Relaxed structures: HfZrZn2

In HfZrZn2, every Hf atom was replaced by Mg, Sc or Ti. Each began in the structure of HfZrZn2, and the atoms and the lattice relaxed within its symmetry.

HfZrZn2 (Fm-3m), relaxed in r2SCAN (our DFT code):
{"group": "Fm-3m", "cell": {"a": 6.602}, "sites": [["Hf", "4a", 0, 0, 0], ["Zn", "8c", 0.25, 0.25, 0.25], ["Zr", "4b", 0, 0, 0.5]]}

HfZrZn2 (Fm-3m), relaxed in PBEsol (our DFT code):
{"group": "Fm-3m", "cell": {"a": 6.549}, "sites": [["Hf", "4a", 0, 0, 0], ["Zn", "8c", 0.25, 0.25, 0.25], ["Zr", "4b", 0, 0, 0.5]]}

HfZrZn2 (Fm-3m), relaxed in vdW-DF-cx (Quantum ESPRESSO):
{"group": "Fm-3m", "cell": {"a": 6.56}, "sites": [["Hf", "4a", 0, 0, 0], ["Zn", "8c", 0.25, 0.25, 0.25], ["Zr", "4b", 0, 0, 0.5]]}

HfZrZn2 (Fm-3m), relaxed in SOGGA (VASP):
{"group": "Fm-3m", "cell": {"a": 6.533}, "sites": [["Hf", "4a", 0, 0, 0], ["Zn", "8c", 0.25, 0.25, 0.25], ["Zr", "4b", 0, 0, 0.5]]}

HfZrZn2 (Fm-3m), relaxed in revTPSS (VASP):
{"group": "Fm-3m", "cell": {"a": 6.512}, "sites": [["Hf", "4a", 0, 0, 0], ["Zn", "8c", 0.25, 0.25, 0.25], ["Zr", "4b", 0, 0, 0.5]]}

HfZrZn2 (Fm-3m), relaxed in HSE06 (our DFT code):
{"group": "Fm-3m", "cell": {"a": 6.63}, "sites": [["Hf", "4a", 0, 0, 0], ["Zn", "8c", 0.25, 0.25, 0.25], ["Zr", "4b", 0, 0, 0.5]]}

HfZrZn2 (Fm-3m), relaxed in LDA (SIESTA):
{"group": "Fm-3m", "cell": {"a": 6.445}, "sites": [["Hf", "4a", 0, 0, 0], ["Zn", "8c", 0.25, 0.25, 0.25], ["Zr", "4b", 0, 0, 0.5]]}

MgZrZn2 (Fm-3m), relaxed in vdW-DF-cx (Quantum ESPRESSO):
{"group": "Fm-3m", "cell": {"a": 6.518}, "sites": [["Mg", "4a", 0, 0, 0], ["Zn", "8c", 0.25, 0.25, 0.25], ["Zr", "4b", 0, 0, 0.5]]}

MgZrZn2 (Fm-3m), relaxed in revTPSS (VASP):
{"group": "Fm-3m", "cell": {"a": 6.45}, "sites": [["Mg", "4a", 0, 0, 0], ["Zn", "8c", 0.25, 0.25, 0.25], ["Zr", "4b", 0, 0, 0.5]]}

MgZrZn2 (Fm-3m), relaxed in HSE06 (our DFT code):
{"group": "Fm-3m", "cell": {"a": 6.571}, "sites": [["Mg", "4a", 0, 0, 0], ["Zn", "8c", 0.25, 0.25, 0.25], ["Zr", "4b", 0, 0, 0.5]]}

MgZrZn2 (Fm-3m), relaxed in LDA (SIESTA):
{"group": "Fm-3m", "cell": {"a": 6.379}, "sites": [["Mg", "4a", 0, 0, 0], ["Zn", "8c", 0.25, 0.25, 0.25], ["Zr", "4b", 0, 0, 0.5]]}

ScZrZn2 (Fm-3m), relaxed in vdW-DF-cx (Quantum ESPRESSO):
{"group": "Fm-3m", "cell": {"a": 6.595}, "sites": [["Sc", "4a", 0, 0, 0], ["Zn", "8c", 0.25, 0.25, 0.25], ["Zr", "4b", 0, 0, 0.5]]}

ScZrZn2 (Fm-3m), relaxed in revTPSS (VASP):
{"group": "Fm-3m", "cell": {"a": 6.553}, "sites": [["Sc", "4a", 0, 0, 0], ["Zn", "8c", 0.25, 0.25, 0.25], ["Zr", "4b", 0, 0, 0.5]]}

ScZrZn2 (Fm-3m), relaxed in HSE06 (our DFT code):
{"group": "Fm-3m", "cell": {"a": 6.679}, "sites": [["Sc", "4a", 0, 0, 0], ["Zn", "8c", 0.25, 0.25, 0.25], ["Zr", "4b", 0, 0, 0.5]]}

ScZrZn2 (Fm-3m), relaxed in LDA (SIESTA):
{"group": "Fm-3m", "cell": {"a": 6.482}, "sites": [["Sc", "4a", 0, 0, 0], ["Zn", "8c", 0.25, 0.25, 0.25], ["Zr", "4b", 0, 0, 0.5]]}

TiZrZn2 (Fm-3m), relaxed in PBEsol (our DFT code):
{"group": "Fm-3m", "cell": {"a": 6.404}, "sites": [["Ti", "4a", 0, 0, 0], ["Zn", "8c", 0.25, 0.25, 0.25], ["Zr", "4b", 0, 0, 0.5]]}

TiZrZn2 (Fm-3m), relaxed in vdW-DF-cx (Quantum ESPRESSO):
{"group": "Fm-3m", "cell": {"a": 6.414}, "sites": [["Ti", "4a", 0, 0, 0], ["Zn", "8c", 0.25, 0.25, 0.25], ["Zr", "4b", 0, 0, 0.5]]}

TiZrZn2 (Fm-3m), relaxed in SOGGA (VASP):
{"group": "Fm-3m", "cell": {"a": 6.391}, "sites": [["Ti", "4a", 0, 0, 0], ["Zn", "8c", 0.25, 0.25, 0.25], ["Zr", "4b", 0, 0, 0.5]]}

TiZrZn2 (Fm-3m), relaxed in revTPSS (VASP):
{"group": "Fm-3m", "cell": {"a": 6.367}, "sites": [["Ti", "4a", 0, 0, 0], ["Zn", "8c", 0.25, 0.25, 0.25], ["Zr", "4b", 0, 0, 0.5]]}

TiZrZn2 (Fm-3m), relaxed in HSE06 (our DFT code):
{"group": "Fm-3m", "cell": {"a": 6.474}, "sites": [["Ti", "4a", 0, 0, 0], ["Zn", "8c", 0.25, 0.25, 0.25], ["Zr", "4b", 0, 0, 0.5]]}

TiZrZn2 (Fm-3m), relaxed in LDA (SIESTA):
{"group": "Fm-3m", "cell": {"a": 6.313}, "sites": [["Ti", "4a", 0, 0, 0], ["Zn", "8c", 0.25, 0.25, 0.25], ["Zr", "4b", 0, 0, 0.5]]}

TiZrZn2 (Fm-3m), held on the lattice of HfZrZn2, relaxed in r2SCAN (our DFT code):
{"group": "Fm-3m", "cell": {"a": 6.602}, "sites": [["Ti", "4a", 0, 0, 0], ["Zn", "8c", 0.25, 0.25, 0.25], ["Zr", "4b", 0, 0, 0.5]]}

TiZrZn2 (Fm-3m), held on the lattice of HfZrZn2, relaxed in PBEsol (our DFT code):
{"group": "Fm-3m", "cell": {"a": 6.549}, "sites": [["Ti", "4a", 0, 0, 0], ["Zn", "8c", 0.25, 0.25, 0.25], ["Zr", "4b", 0, 0, 0.5]]}

TiZrZn2 (Fm-3m), held on the lattice of HfZrZn2, relaxed in vdW-DF-cx (Quantum ESPRESSO):
{"group": "Fm-3m", "cell": {"a": 6.56}, "sites": [["Ti", "4a", 0, 0, 0], ["Zn", "8c", 0.25, 0.25, 0.25], ["Zr", "4b", 0, 0, 0.5]]}

TiZrZn2 (Fm-3m), held on the lattice of HfZrZn2, relaxed in revTPSS (VASP):
{"group": "Fm-3m", "cell": {"a": 6.511}, "sites": [["Ti", "4a", 0, 0, 0], ["Zn", "8c", 0.25, 0.25, 0.25], ["Zr", "4b", 0, 0, 0.5]]}

TiZrZn2 (Fm-3m), held on the lattice of HfZrZn2, relaxed in HSE06 (our DFT code):
{"group": "Fm-3m", "cell": {"a": 6.63}, "sites": [["Ti", "4a", 0, 0, 0], ["Zn", "8c", 0.25, 0.25, 0.25], ["Zr", "4b", 0, 0, 0.5]]}

TiZrZn2 (Fm-3m), held on the lattice of HfZrZn2, relaxed in LDA (SIESTA):
{"group": "Fm-3m", "cell": {"a": 6.445}, "sites": [["Ti", "4a", 0, 0, 0], ["Zn", "8c", 0.25, 0.25, 0.25], ["Zr", "4b", 0, 0, 0.5]]}
